Relaxed structures: Li2UN2

In Li2UN2, one N atom in 18 was replaced by C or P. All runs used one cell of 45 atoms, in which the atoms and the lattice relaxed.

C substituting for N in Li2UN2 (P-3m1), 1 in 18, spin-polarized, relaxed in PBEsol:
{"group": "R3m", "cell": {"a": 10.38, "c": 16.412}, "sites": [["C", "3a", 0, 0, 0.1811], ["Li", "3a", 0, 0, 0.3132], ["Li", "3a", 0, 0, 0.6464], ["Li", "3a", 0, 0, 0.9818], ["Li", "9b", 0.1086, 0.5543, 0.9089], ["Li", "9b", 0.1106, 0.2212, 0.9095], ["Li", "9b", 0.1111, 0.2222, 0.5753], ["Li", "18c", 0.0004, 0.3335, 0.3132], ["N", "3a", 0, 0, 0.5184], ["N", "3a", 0, 0, 0.8532], ["N", "9b", 0.1099, 0.5549, 0.0376], ["N", "9b", 0.1108, 0.2217, 0.7027], ["N", "9b", 0.1109, 0.2218, 0.0373], ["N", "18c", 0.001, 0.3357, 0.1856], ["U", "9b", 0.221, 0.442, 0.7774], ["U", "9b", 0.2217, 0.1109, 0.778], ["U", "9b", 0.2222, 0.4444, 0.1111]]}

P substituting for N in Li2UN2 (P-3m1), 1 in 18, spin-polarized, relaxed in PBEsol:
{"group": "R3m", "cell": {"a": 10.418, "c": 16.709}, "sites": [["Li", "3a", 0, 0, 0.3101], ["Li", "3a", 0, 0, 0.65], ["Li", "3a", 0, 0, 0.998], ["Li", "9b", 0.0929, 0.5465, 0.5799], ["Li", "9b", 0.1069, 0.5534, 0.9067], ["Li", "9b", 0.1084, 0.2167, 0.573], ["Li", "18c", 0.0027, 0.3299, 0.6463], ["N", "3a", 0, 0, 0.1824], ["N", "3a", 0, 0, 0.5181], ["N", "9b", 0.109, 0.5545, 0.7087], ["N", "9b", 0.1098, 0.5549, 0.3693], ["N", "9b", 0.111, 0.5555, 0.0323], ["N", "18c", 0.0001, 0.338, 0.8503], ["P", "3a", 0, 0, 0.8668], ["U", "9b", 0.2169, 0.4339, 0.4402], ["U", "9b", 0.2202, 0.1101, 0.4423], ["U", "9b", 0.2207, 0.4415, 0.7793]]}

P substituting for N in Li2UN2 (P-3m1), 1 in 18, spin-polarized, relaxed in r2SCAN:
{"group": "R3m", "cell": {"a": 10.572, "c": 16.834}, "sites": [["Li", "3a", 0, 0, 0.308], ["Li", "3a", 0, 0, 0.6489], ["Li", "3a", 0, 0, 0.9988], ["Li", "9b", 0.0944, 0.5472, 0.5816], ["Li", "9b", 0.1064, 0.5532, 0.9065], ["Li", "9b", 0.1087, 0.2174, 0.5752], ["Li", "18c", 0.0004, 0.3284, 0.6448], ["N", "3a", 0, 0, 0.1813], ["N", "3a", 0, 0, 0.5226], ["N", "9b", 0.1049, 0.5524, 0.3676], ["N", "9b", 0.1091, 0.5545, 0.7082], ["N", "9b", 0.1098, 0.5549, 0.0294], ["N", "18c", 0.0016, 0.3383, 0.8521], ["P", "3a", 0, 0, 0.8679], ["U", "9b", 0.2166, 0.4331, 0.4406], ["U", "9b", 0.2182, 0.1091, 0.4428], ["U", "9b", 0.2198, 0.4396, 0.7787]]}
